Computed properties of WMoSe6 (Amm2)

WMoSe6 was modelled from WMoO6 (Amm2; itself made from MoO3 by substitution) by replacing O by Se.

The geometry is from rVV10 (our DFT code, 420 eV cutoff) under symmetry constraints.

Computing times, on virtual CPUs of a shared Intel Xeon (Granite Rapids) server
Method | k-points | One run
rVV10 (our DFT code) | 8×8×8 | 2.3 min on 4 CPUs
r2SCAN+rVV10 (VASP) | 8×8×8 | not given
HSE03 (our DFT code) | 4×4×4 | 7.2 min on 6 CPUs
One run is the wall time to compute the 8-atom cell from scratch, at fixed geometry with those k-points, plus any analysis of its bands, orbitals and charges, which differs between methods.

The density of states is a broadened average over interpolated bands, and can be 20% or more from the value at the Fermi level itself. The geometry comes from the rVV10 functional, which tends to make lattice constants too large, by up to about 3%.

{"space_group": "Amm2 (No. 38)", "abc_angstrom": [4.96, 4.875, 16.949], "angles": [90, 90, 90], "sites": [["Se", "2b", 0.5, 0, 0.0715], ["Se", "2a", 0, 0, 0.9269], ["Se", "2b", 0.5, 0, 0.4512], ["Se", "2a", 0, 0, 0.5495], ["Se", "2b", 0.5, 0, 0.7645], ["Se", "2a", 0, 0, 0.2355], ["Mo", "2a", 0, 0, 0.1013], ["W", "2b", 0.5, 0, 0.8996]]}

Property | rVV10
Formation energy (eV/atom) | 0.021
Volume per atom (Å³) | 25.61
Bulk modulus (GPa) | 35
Density of states at E_F (states/eV per atom) | 0.51
Shear modulus (GPa) | 21
Highest phonon at Γ (cm⁻¹) | 334

It has no band gap in rVV10, and the states at the Fermi level are mainly Se p, Mo d and W d.

At 0 K, rVV10 finds no imaginary vibration at the zone centre. In rVV10 it is unstable against its elements.